Computed properties of Al2GaTe3 (C2/m)

This crystal was derived from In2GaTe3 (C2/m; itself made from InTe by substitution) by replacing In by Al.

Method
The geometry is from r2SCAN (VASP, 450 eV cutoff) under symmetry constraints. Values from PBEsol (GPAW) and the machine-learned potential PET-OMat-S follow a separate relaxation.

Computing times, on virtual CPUs of a shared Intel Xeon server
Method | k-points | One run
r2SCAN (VASP) | 7×7×7 | not given
PBEsol (GPAW) | 7×7×7 | 5.5 min on 8 CPUs
SCAN (VASP) | 7×7×7 | not given
PET-OMat-S | n/a | under 1 s on 1 CPU
One run is the wall time to compute the 12-atom cell from scratch, at fixed geometry with those k-points, plus any analysis of its bands, orbitals and charges, which differs between methods.

The density of states is a broadened average over interpolated bands, and can be 20% or more from the value at the Fermi level itself.

Structure
data_Al2GaTe3
_symmetry_space_group_name_H-M 'C2/m'
_symmetry_Int_Tables_number 12
_cell_length_a 13.716
_cell_length_b 4.147
_cell_length_c 11.735
_cell_angle_alpha 90
_cell_angle_beta 114.23
_cell_angle_gamma 90
loop_
_atom_site_label
_atom_site_fract_x
_atom_site_fract_y
_atom_site_fract_z
Ga1 0.6637 0 0.0798
Al1 0.3325 0 0.4155
Al2 0.0024 0 0.754
Te1 0 0 0
Te2 0.3261 0 0.6575
Te3 0 0 0.5
Te4 0.3491 0 0.1832

Properties
Property | Method and value
Formation energy (eV/atom) | r2SCAN gives −0.253, PBEsol gives −0.255, PET-OMat-S gives −0.236
Volume per atom (Å³) | r2SCAN gives 25.36, PBEsol gives 24.47, PET-OMat-S gives 25.69
Bulk modulus (GPa) | PET-OMat-S gives 46
Density of states within 0.4 eV of E_F (states/eV per atom) | r2SCAN gives 0.32, PBEsol gives 0.35

It has no band gap in r2SCAN.

Stability
At 0 K, PET-OMat-S finds no imaginary vibration in a supercell of 24 atoms.